HfNbP (P-62m)

This crystal was modelled from HfTiP (P-62m) by replacing Ti by Nb.

We optimised the atoms and lattice with plane-wave r2SCAN in our DFT code, keeping the symmetry. For comparison we relaxed it with the hybrid HSE06 (our DFT code), PBEsol (our DFT code) and the machine-learned potential PET-MAD-S 1.6.

Computing times, on virtual CPUs of a shared AMD EPYC server
Method | k-points | One run
r2SCAN (our DFT code) | 6×6×10 | 71 s on 1 CPU
PBEsol (our DFT code) | 6×6×10 | 37 s on 1 CPU
revTPSS (VASP) | 6×6×10 | not given
HSE06 (our DFT code) | 6×6×10 | 74 s on 8 CPUs
HSE12 (our DFT code) | 6×6×10 | 78 s on 8 CPUs
PET-MAD-S 1.6 | n/a | under 1 s on 1 CPU
PBEsol+DMFT (w2dynamics) | 12×6×6 | not given
One run is the wall time to compute the 9-atom cell from scratch, at fixed geometry with those k-points, plus any analysis of its bands, orbitals and charges, which differs between methods. DMFT's k-points and times are for primitive cells, which can have fewer atoms, and one run covers its bands and all the iterations of its loop.

The formation energy's elemental references include orthorhombic P. HSE06 tends to make a metal's bands too wide and its moments too large, so a GGA is often nearer to measurement. The density of states is a broadened average over interpolated bands, and can be 20% or more from the value at the Fermi level itself.

Property | r2SCAN | HSE06 | PBEsol | PET-MAD-S 1.6
Formation energy (eV/atom) | −0.997 | −1.039 | −1.006 | −1.062
Volume per atom (Å³) | 16.70 | 16.58 | 16.33 | 16.71
Bulk modulus (GPa) | n/a | n/a | 192 | 168
Density of states at E_F (states/eV per atom) | 0.93 | 0.79 | 0.95 | n/a
Shear modulus (GPa) | n/a | n/a | 94 | 92
Debye temperature from elasticity (K) | n/a | n/a | 396 | 393
Highest phonon at Γ (cm⁻¹) | n/a | n/a | 424 | 394

It has no band gap in r2SCAN, and the states at the Fermi level are mainly Nb d and Hf d. It has none in HSE06 or HSE12 either. Dynamical mean-field theory (PBEsol+DMFT in w2dynamics; U = 3 eV and J = 0.48 eV on Nb d; a static U of 2 eV on P p) describes the paramagnet at 600 K. Such results depend on U and J, and some true Mott insulators stay metals. The paramagnet is a Fermi liquid. It has a mass enhancement of 1.1 and no large unscreened d moment.

At 0 K, r2SCAN finds an imaginary vibration in a supercell of 144 atoms, which may only come from too few k-points, though PBEsol finds no imaginary vibration in a supercell of 144 atoms.

The crystal is hexagonal (P-62m). Its primitive cell in POSCAR format:
HfNbP
1.0
7.029 0 0
-3.5145 6.0873 0
0 0 3.5122
P Nb Hf
3 3 3
Direct
0 0 0
0.3333 0.6667 0.5
0.6667 0.3333 0.5
0.7459 0 0.5
0.2541 0.2541 0.5
0 0.7459 0.5
0.4066 0 0
0.5934 0.5934 0
0 0.4066 0